Relaxed structures: AgGaS2

The amount of Cd in AgGaS2 was varied, by putting it in place of one Ag atom in cells of 32 and 16 atoms. In each cell the atoms and the lattice relaxed.

Cd substituting for Ag in AgGaS2 (I-42d), 12.5% Cd, relaxed in PBEsol (GPAW) (doubtful):
{"group": "I-4", "cell": {"a": 8.03, "c": 21.465}, "sites": [["Ag", "2a", 0, 0, 0], ["Ag", "2b", 0, 0, 0.5], ["Ag", "2c", 0, 0.5, 0.25], ["Ag", "8g", 0.2491, 0.2508, 0.375], ["Cd", "2d", 0, 0.5, 0.75], ["Ga", "4e", 0, 0, 0.2524], ["Ga", "4f", 0, 0.5, 0.0001], ["Ga", "8g", 0.2462, 0.751, 0.3773], ["S", "8g", 0.0118, 0.2641, 0.5621], ["S", "8g", 0.0133, 0.264, 0.062], ["S", "8g", 0.0146, 0.7624, 0.3131], ["S", "8g", 0.016, 0.767, 0.8136]]}

Cd substituting for Ag in AgGaS2 (I-42d), 25% Cd, relaxed in PBEsol (GPAW) (doubtful):
16
Lattice="-4.0013 0.0018 5.4419 4.0088 -0.0018 5.4364 -0.0036 8.0655 0" pbc="T T T"
Ag 1.946 3.02 2.738
Ga 1.977 7.087 2.752
S -0.181 2.896 4.097
S 0.044 7.186 4.097
Ga 3.937 5.039 5.422
Ga -0.066 1.008 5.52
Ag 3.939 1.006 5.464
Cd -0.068 5.041 5.457
S -1.978 0.909 6.844
S 1.848 1.107 6.841
S 2.055 4.922 6.856
S -2.189 5.16 6.859
Ga 1.893 2.993 8.192
Ag 1.924 7.06 8.177
S 0.029 3.113 9.561
S -0.159 6.969 9.561
